Relaxed structures: VSiC2

In VSiC2, one Si atom in 12 (site 2 of 3) was replaced by P, Ga or Bi. All runs used one cell of 48 atoms, in which the atoms and the lattice relaxed.

VSiC2 (P3m1), relaxed in r2SCAN:
{"group": "P3m1", "cell": {"a": 3.113, "c": 15.591}, "sites": [["C", "1b", "1/3", "2/3", 0.2061], ["C", "1b", "1/3", "2/3", 0.5396], ["C", "1b", "1/3", "2/3", 0.8743], ["C", "1c", "2/3", "1/3", 0.0347], ["C", "1c", "2/3", "1/3", 0.3798], ["C", "1c", "2/3", "1/3", 0.7148], ["Si", "1b", "1/3", "2/3", 0.9989], ["Si", "1c", "2/3", "1/3", 0.5022], ["Si", "1c", "2/3", "1/3", 0.8364], ["V", "1b", "1/3", "2/3", 0.3298], ["V", "1b", "1/3", "2/3", 0.668], ["V", "1c", "2/3", "1/3", 0.1654]]}

VSiC2 (P3m1), relaxed in PBEsol:
{"group": "P3m1", "cell": {"a": 3.103, "c": 15.538}, "sites": [["C", "1b", "1/3", "2/3", 0.2855], ["C", "1b", "1/3", "2/3", 0.6208], ["C", "1b", "1/3", "2/3", 0.9644], ["C", "1c", "2/3", "1/3", 0.1254], ["C", "1c", "2/3", "1/3", 0.46], ["C", "1c", "2/3", "1/3", 0.7943], ["Si", "1b", "1/3", "2/3", 0.1634], ["Si", "1b", "1/3", "2/3", 0.4979], ["Si", "1c", "2/3", "1/3", 0.0005], ["V", "1b", "1/3", "2/3", 0.8343], ["V", "1c", "2/3", "1/3", 0.3324], ["V", "1c", "2/3", "1/3", 0.6711]]}

VSiC2 (P3m1), relaxed in HSE12:
{"group": "P3m1", "cell": {"a": 3.09, "c": 15.541}, "sites": [["C", "1a", 0, 0, 0.1252], ["C", "1a", 0, 0, 0.4602], ["C", "1a", 0, 0, 0.7941], ["C", "1c", "2/3", "1/3", 0.2855], ["C", "1c", "2/3", "1/3", 0.6207], ["C", "1c", "2/3", "1/3", 0.9647], ["Si", "1a", 0, 0, 0.001], ["Si", "1c", "2/3", "1/3", 0.1634], ["Si", "1c", "2/3", "1/3", 0.4975], ["V", "1a", 0, 0, 0.3321], ["V", "1a", 0, 0, 0.6707], ["V", "1c", "2/3", "1/3", 0.8351]]}

P substituting for Si (site 2 of 3) in VSiC2 (P3m1), 1 in 12, relaxed in r2SCAN:
{"group": "P3m1", "cell": {"a": 6.198, "c": 15.675}, "sites": [["C", "1a", 0, 0, 0.2818], ["C", "1a", 0, 0, 0.615], ["C", "1a", 0, 0, 0.9654], ["C", "1c", "2/3", "1/3", 0.1254], ["C", "1c", "2/3", "1/3", 0.4609], ["C", "1c", "2/3", "1/3", 0.7944], ["C", "3d", 0.0012, 0.5006, 0.2845], ["C", "3d", 0.1624, 0.3248, 0.4619], ["C", "3d", 0.1664, 0.3328, 0.7939], ["C", "3d", 0.167, 0.3339, 0.1247], ["C", "3d", 0.5, 0.0001, 0.965], ["C", "3d", 0.5001, 0.0001, 0.6207], ["P", "1a", 0, 0, 0.5], ["Si", "1a", 0, 0, 0.1618], ["Si", "1c", "2/3", "1/3", 0.0013], ["Si", "3d", 0.0004, 0.5002, 0.1632], ["Si", "3d", 0.1667, 0.3335, 0.0011], ["Si", "3d", 0.5019, 0.0038, 0.4999], ["V", "1a", 0, 0, 0.8352], ["V", "1c", "2/3", "1/3", 0.3318], ["V", "1c", "2/3", "1/3", 0.6714], ["V", "3d", 0.0003, 0.5002, 0.8351], ["V", "3d", 0.165, 0.33, 0.3314], ["V", "3d", 0.1661, 0.3322, 0.6705]]}

P substituting for Si (site 2 of 3) in VSiC2 (P3m1), 1 in 12, relaxed in PBEsol:
{"group": "P3m1", "cell": {"a": 6.178, "c": 15.619}, "sites": [["C", "1a", 0, 0, 0.2822], ["C", "1a", 0, 0, 0.6154], ["C", "1a", 0, 0, 0.9646], ["C", "1c", "2/3", "1/3", 0.125], ["C", "1c", "2/3", "1/3", 0.4605], ["C", "1c", "2/3", "1/3", 0.795], ["C", "3d", 0.0011, 0.5006, 0.2848], ["C", "3d", 0.1621, 0.3243, 0.4616], ["C", "3d", 0.1662, 0.3324, 0.7942], ["C", "3d", 0.167, 0.334, 0.1243], ["C", "3d", 0.5, 0.0001, 0.9641], ["C", "3d", 0.5001, 0.0002, 0.6213], ["P", "1a", 0, 0, 0.5001], ["Si", "1a", 0, 0, 0.1617], ["Si", "1c", "2/3", "1/3", 0.0006], ["Si", "3d", 0.0004, 0.5002, 0.1631], ["Si", "3d", 0.1668, 0.3336, 0.0004], ["Si", "3d", 0.5017, 0.0034, 0.4998], ["V", "1a", 0, 0, 0.8352], ["V", "1c", "2/3", "1/3", 0.3324], ["V", "1c", "2/3", "1/3", 0.6723], ["V", "3d", 0.0006, 0.5003, 0.8347], ["V", "3d", 0.1651, 0.3302, 0.332], ["V", "3d", 0.166, 0.3321, 0.6713]]}

Ga substituting for Si (site 2 of 3) in VSiC2 (P3m1), 1 in 12, relaxed in r2SCAN:
{"group": "P3m1", "cell": {"a": 6.26, "c": 15.531}, "sites": [["C", "1a", 0, 0, 0.287], ["C", "1a", 0, 0, 0.6305], ["C", "1a", 0, 0, 0.9647], ["C", "1c", "2/3", "1/3", 0.1265], ["C", "1c", "2/3", "1/3", 0.4592], ["C", "1c", "2/3", "1/3", 0.7928], ["C", "3d", 0.1664, 0.3329, 0.1264], ["C", "3d", 0.1681, 0.3362, 0.795], ["C", "3d", 0.1746, 0.3491, 0.4566], ["C", "3d", 0.5, 0.0001, 0.6193], ["C", "3d", 0.5001, 0.0002, 0.9659], ["C", "3d", 0.5005, 0.0009, 0.2857], ["Ga", "1a", 0, 0, 0.4964], ["Si", "1a", 0, 0, 0.1649], ["Si", "1c", "2/3", "1/3", 0.0014], ["Si", "3d", 0.0002, 0.5001, 0.1638], ["Si", "3d", 0.0014, 0.5007, 0.4962], ["Si", "3d", 0.1664, 0.3327, 0.0011], ["V", "1a", 0, 0, 0.8325], ["V", "1c", "2/3", "1/3", 0.331], ["V", "1c", "2/3", "1/3", 0.6688], ["V", "3d", 0.1678, 0.3355, 0.3323], ["V", "3d", 0.1684, 0.3368, 0.6709], ["V", "3d", 0.5008, 0.0015, 0.8349]]}

Ga substituting for Si (site 2 of 3) in VSiC2 (P3m1), 1 in 12, relaxed in PBEsol:
{"group": "P3m1", "cell": {"a": 6.241, "c": 15.474}, "sites": [["C", "1a", 0, 0, 0.2874], ["C", "1a", 0, 0, 0.6316], ["C", "1a", 0, 0, 0.9636], ["C", "1c", "2/3", "1/3", 0.126], ["C", "1c", "2/3", "1/3", 0.459], ["C", "1c", "2/3", "1/3", 0.7931], ["C", "3d", 0.1664, 0.3328, 0.126], ["C", "3d", 0.1684, 0.3367, 0.7954], ["C", "3d", 0.1743, 0.3486, 0.4564], ["C", "3d", 0.5001, 0.0001, 0.9651], ["C", "3d", 0.5001, 0.0002, 0.62], ["C", "3d", 0.5006, 0.0012, 0.2858], ["Ga", "1a", 0, 0, 0.497], ["Si", "1a", 0, 0, 0.1647], ["Si", "1c", "2/3", "1/3", 0.0006], ["Si", "3d", 0.0001, 0.5, 0.1635], ["Si", "3d", 0.001, 0.5005, 0.4964], ["Si", "3d", 0.1662, 0.3325, 0.0004], ["V", "1a", 0, 0, 0.8318], ["V", "1c", "2/3", "1/3", 0.3313], ["V", "1c", "2/3", "1/3", 0.6697], ["V", "3d", 0.1678, 0.3357, 0.3324], ["V", "3d", 0.1687, 0.3374, 0.6719], ["V", "3d", 0.5009, 0.0018, 0.8348]]}

Bi substituting for Si (site 2 of 3) in VSiC2 (P3m1), 1 in 12, relaxed in r2SCAN:
{"group": "P3m1", "cell": {"a": 6.28, "c": 15.713}, "sites": [["Bi", "1a", 0, 0, 0.5154], ["C", "1a", 0, 0, 0.2804], ["C", "1a", 0, 0, 0.6775], ["C", "1a", 0, 0, 0.9616], ["C", "1c", "2/3", "1/3", 0.1249], ["C", "1c", "2/3", "1/3", 0.4563], ["C", "1c", "2/3", "1/3", 0.7899], ["C", "3d", 0.1665, 0.3331, 0.1233], ["C", "3d", 0.176, 0.352, 0.8017], ["C", "3d", 0.1822, 0.3644, 0.45], ["C", "3d", 0.5003, 0.0007, 0.617], ["C", "3d", 0.5006, 0.0012, 0.2817], ["C", "3d", 0.5007, 0.0013, 0.9665], ["Si", "1a", 0, 0, 0.1608], ["Si", "1c", "2/3", "1/3", 0.0021], ["Si", "3d", 0.0001, 0.5001, 0.4947], ["Si", "3d", 0.001, 0.5005, 0.1609], ["Si", "3d", 0.1644, 0.3287, 0.9994], ["V", "1a", 0, 0, 0.8164], ["V", "1c", "2/3", "1/3", 0.3279], ["V", "1c", "2/3", "1/3", 0.6675], ["V", "3d", 0.1668, 0.3336, 0.3273], ["V", "3d", 0.1776, 0.3553, 0.6781], ["V", "3d", 0.5037, 0.0075, 0.8391]]}

Bi substituting for Si (site 2 of 3) in VSiC2 (P3m1), 1 in 12, relaxed in PBEsol:
{"group": "P3m1", "cell": {"a": 6.258, "c": 15.655}, "sites": [["Bi", "1a", 0, 0, 0.5184], ["C", "1a", 0, 0, 0.2807], ["C", "1a", 0, 0, 0.6788], ["C", "1a", 0, 0, 0.9602], ["C", "1c", "2/3", "1/3", 0.1247], ["C", "1c", "2/3", "1/3", 0.4559], ["C", "1c", "2/3", "1/3", 0.7893], ["C", "3d", 0.1665, 0.3329, 0.1229], ["C", "3d", 0.1763, 0.3526, 0.8022], ["C", "3d", 0.1815, 0.363, 0.4496], ["C", "3d", 0.5002, 0.0004, 0.6175], ["C", "3d", 0.5007, 0.0013, 0.9659], ["C", "3d", 0.5008, 0.0015, 0.2819], ["Si", "1a", 0, 0, 0.1607], ["Si", "1c", "2/3", "1/3", 0.0015], ["Si", "3d", 0.0011, 0.5005, 0.1606], ["Si", "3d", 0.1642, 0.3285, 0.9986], ["Si", "3d", 0.5001, 0.0002, 0.4947], ["V", "1a", 0, 0, 0.8159], ["V", "1c", "2/3", "1/3", 0.3284], ["V", "1c", "2/3", "1/3", 0.668], ["V", "3d", 0.1669, 0.3338, 0.3276], ["V", "3d", 0.1781, 0.3563, 0.6788], ["V", "3d", 0.5043, 0.0086, 0.8389]]}

Bi substituting for Si (site 2 of 3) in VSiC2 (P3m1), 1 in 12, relaxed in HSE12:
{"group": "P3m1", "cell": {"a": 6.239, "c": 15.641}, "sites": [["Bi", "1a", 0, 0, 0.5129], ["C", "1a", 0, 0, 0.2788], ["C", "1a", 0, 0, 0.6806], ["C", "1a", 0, 0, 0.9607], ["C", "1c", "2/3", "1/3", 0.1248], ["C", "1c", "2/3", "1/3", 0.4552], ["C", "1c", "2/3", "1/3", 0.7912], ["C", "3d", 0.0008, 0.5004, 0.2823], ["C", "3d", 0.1667, 0.3334, 0.1223], ["C", "3d", 0.1745, 0.349, 0.8036], ["C", "3d", 0.1819, 0.3638, 0.4501], ["C", "3d", 0.5008, 0.0016, 0.9654], ["C", "3d", 0.5012, 0.0024, 0.6175], ["Si", "1a", 0, 0, 0.1591], ["Si", "1c", "2/3", "1/3", 0.0019], ["Si", "3d", 0.0017, 0.5008, 0.1606], ["Si", "3d", 0.1646, 0.3292, 0.9986], ["Si", "3d", 0.5005, 0.0011, 0.4946], ["V", "1a", 0, 0, 0.8177], ["V", "1c", "2/3", "1/3", 0.3272], ["V", "1c", "2/3", "1/3", 0.6679], ["V", "3d", 0.1648, 0.3295, 0.3276], ["V", "3d", 0.1794, 0.3588, 0.6795], ["V", "3d", 0.5034, 0.0068, 0.8386]]}
